Relaxed structures: BaPbSn2F8

One point defect at a time was put into a sheet of BaPbSn2F8: F vacancy (site 3 of 4); F vacancy (site 4 of 4); Sn vacancy. The perfect cell has 24 atoms. Its lattice was held, and the atoms relaxed.

A neutral F vacancy (site 3 of 4) in a sheet of BaPbSn2F8, 24-atom cell, spin-polarized, relaxed in PBE (GPAW):
23
Lattice="0 -8.7632 0 7.7357 4.3816 0 0 0 19.4746" pbc="T T F"
Sn 6.879 -2.216 6.424
Sn 6.879 2.216 6.424
F 6.76 -4.382 6.798
F 7.041 0 7.163
F 5.012 -2.141 7.27
F 5.012 2.141 7.27
F 7.715 -2.299 8.381
F 7.715 2.299 8.381
F 2.454 -4.382 9.216
F 2.406 0 9.438
Ba 3.912 -2.205 9.641
Pb 7.732 0 9.55
Ba 3.912 2.205 9.641
F 5.371 0 9.942
Pb 0.061 0 10.087
F 5.363 -4.382 10.18
F 7.582 -2.002 11.252
F 7.582 2.002 11.252
F 2.686 -6.547 11.984
F 2.686 -2.216 11.984
F 0.922 -4.382 12.927
Sn 0.936 -6.61 13.048
Sn 0.936 -2.153 13.048

A neutral F vacancy (site 4 of 4) in a sheet of BaPbSn2F8, 24-atom cell, spin-polarized, relaxed in PBE (GPAW):
23
Lattice="0 -8.7632 0 7.7357 4.3816 0 0 0 19.4746" pbc="T T F"
Sn 6.976 -2.191 6.47
Sn 6.562 2.191 6.63
F 6.96 -4.346 7.158
F 6.96 -0.036 7.158
F 5.126 -2.191 7.361
F 0.234 -6.572 8.358
F 0.106 -2.191 8.383
F 2.44 -4.378 9.32
F 2.44 -0.003 9.32
Ba 3.847 -6.572 9.746
Pb 0.025 -4.366 9.722
Ba 3.909 -2.191 9.674
Pb 0.025 -0.016 9.722
F 5.343 -4.429 10.019
F 5.343 0.047 10.019
F 7.503 -2.191 11.188
F 7.567 2.191 11.19
F 2.618 -6.572 12.006
F 2.666 -2.191 11.986
F 0.808 -4.384 12.407
F 0.808 0.003 12.407
Sn 0.822 -6.572 13.016
Sn 0.892 -2.191 13.016
